Relaxed structures: YNi

Superlattices of YNi and YRh were built with (10-10) interfaces. Each has n planes of Ni and then n of Rh, and n was varied. Each stands free: its atoms and lattice relaxed, so the two kinds of layer share one in-plane lattice. The two pure crystals are given unstrained, in the same structure.

YNi (P63/mmc), relaxed in r2SCAN+rVV10:
{"group": "P6_3/mmc", "cell": {"a": 4.346, "c": 4.986}, "sites": [["Ni", "2a", 0, 0, 0], ["Y", "2c", "1/3", "2/3", 0.25]]}

YNi (P63/mmc), relaxed in HSE06:
{"group": "P6_3/mmc", "cell": {"a": 4.277, "c": 5.245}, "sites": [["Ni", "2a", 0, 0, 0], ["Y", "2c", "1/3", "2/3", 0.25]]}

Y2NiRh (Pmma), 1 + 1 superlattice, relaxed in PBEsol:
{"group": "Pmma", "cell": {"a": 5.42, "b": 4.242, "c": 7.309}, "sites": [["Ni", "2d", 0, 0.5, 0.5], ["Rh", "2a", 0, 0, 0], ["Y", "2e", 0.25, 0, 0.6671], ["Y", "2f", 0.25, 0.5, 0.1667]]}

Y2NiRh (Pmma), 1 + 1 superlattice, relaxed in r2SCAN+rVV10:
{"group": "Pmma", "cell": {"a": 5.485, "b": 4.253, "c": 7.328}, "sites": [["Ni", "2d", 0, 0.5, 0.5], ["Rh", "2a", 0, 0, 0], ["Y", "2e", 0.25, 0, 0.6675], ["Y", "2f", 0.25, 0.5, 0.1665]]}

Y2NiRh (Pmma), 1 + 1 superlattice, relaxed in HSE06:
{"group": "Pmma", "cell": {"a": 5.597, "b": 4.241, "c": 7.285}, "sites": [["Ni", "2d", 0, 0.5, 0.5], ["Rh", "2a", 0, 0, 0], ["Y", "2e", 0.25, 0, 0.6695], ["Y", "2f", 0.25, 0.5, 0.1644]]}

Y2NiRh (Pmmn), 2 + 2 superlattice, relaxed in PBEsol:
{"group": "Pmmn", "origin": 2, "cell": {"a": 4.229, "b": 5.416, "c": 14.659}, "sites": [["Ni", "4e", 0.25, 0.5094, 0.6216], ["Rh", "4e", 0.25, 0.5011, 0.1282], ["Y", "2a", 0.25, 0.25, 0.2913], ["Y", "2a", 0.25, 0.25, 0.7887], ["Y", "2b", 0.25, 0.75, 0.4554], ["Y", "2b", 0.25, 0.75, 0.9581]]}

Y2NiRh (Pmmn), 2 + 2 superlattice, relaxed in r2SCAN+rVV10:
{"group": "Pmmn", "origin": 2, "cell": {"a": 4.232, "b": 5.492, "c": 14.719}, "sites": [["Ni", "4e", 0.25, 0.5189, 0.6218], ["Rh", "4e", 0.25, 0.5019, 0.1276], ["Y", "2a", 0.25, 0.25, 0.2894], ["Y", "2a", 0.25, 0.25, 0.788], ["Y", "2b", 0.25, 0.75, 0.4528], ["Y", "2b", 0.25, 0.75, 0.9579]]}

Y2NiRh (Pmmn), 2 + 2 superlattice, relaxed in HSE06:
{"group": "Pmmn", "origin": 2, "cell": {"a": 4.224, "b": 5.582, "c": 14.651}, "sites": [["Ni", "4e", 0.25, 0.5089, 0.6219], ["Rh", "4e", 0.25, 0.5008, 0.128], ["Y", "2a", 0.25, 0.25, 0.2894], ["Y", "2a", 0.25, 0.25, 0.7908], ["Y", "2b", 0.25, 0.75, 0.4554], ["Y", "2b", 0.25, 0.75, 0.9585]]}

YRh (P63/mmc), relaxed in r2SCAN:
{"group": "P6_3/mmc", "cell": {"a": 4.204, "c": 5.768}, "sites": [["Rh", "2a", 0, 0, 0], ["Y", "2c", "1/3", "2/3", 0.25]]}

YRh (P63/mmc), relaxed in PBEsol:
{"group": "P6_3/mmc", "cell": {"a": 4.184, "c": 5.666}, "sites": [["Rh", "2a", 0, 0, 0], ["Y", "2c", "1/3", "2/3", 0.25]]}

YRh (P63/mmc), relaxed in r2SCAN+rVV10:
{"group": "P6_3/mmc", "cell": {"a": 4.186, "c": 5.747}, "sites": [["Rh", "2a", 0, 0, 0], ["Y", "2c", "1/3", "2/3", 0.25]]}

YRh (P63/mmc), relaxed in HSE06:
{"group": "P6_3/mmc", "cell": {"a": 4.175, "c": 5.812}, "sites": [["Rh", "2a", 0, 0, 0], ["Y", "2c", "1/3", "2/3", 0.25]]}
